Relaxed structures: HfNiSn

In HfNiSn, one Sn atom in 8 was replaced by Al, In or Sb. All runs used one cell of 24 atoms, in which the atoms and the lattice relaxed.

Al substituting for Sn in HfNiSn (F-43m), 1 in 8, relaxed in PBE (VASP):
{"group": "F-43m", "cell": {"a": 12.198}, "sites": [["Al", "4d", 0.25, 0.25, 0.75], ["Hf", "4a", 0, 0, 0], ["Hf", "4b", 0, 0, 0.5], ["Hf", "24g", 0.0038, 0.25, 0.75], ["Ni", "16e", 0.1246, 0.1246, 0.3754], ["Ni", "16e", 0.127, 0.127, 0.873], ["Sn", "4c", 0.25, 0.25, 0.25], ["Sn", "24f", 0, 0, 0.2499]]}

In substituting for Sn in HfNiSn (F-43m), 1 in 8, relaxed in PBE (VASP):
{"group": "F-43m", "cell": {"a": 12.244}, "sites": [["Hf", "4a", 0, 0, 0], ["Hf", "4b", 0, 0, 0.5], ["Hf", "24g", 0.0009, 0.25, 0.75], ["In", "4d", 0.25, 0.25, 0.75], ["Ni", "16e", 0.124, 0.124, 0.876], ["Ni", "16e", 0.1247, 0.1247, 0.3753], ["Sn", "4c", 0.25, 0.25, 0.25], ["Sn", "24f", 0, 0, 0.2501]]}

Sb substituting for Sn in HfNiSn (F-43m), 1 in 8, relaxed in PBE (VASP):
{"group": "F-43m", "cell": {"a": 12.225}, "sites": [["Hf", "4a", 0, 0, 0], ["Hf", "4b", 0, 0, 0.5], ["Hf", "24g", 0.0015, 0.25, 0.25], ["Ni", "16e", 0.1252, 0.1252, 0.3748], ["Ni", "16e", 0.1258, 0.1258, 0.8742], ["Sb", "4d", 0.25, 0.25, 0.75], ["Sn", "4c", 0.25, 0.25, 0.25], ["Sn", "24f", 0, 0, 0.2503]]}
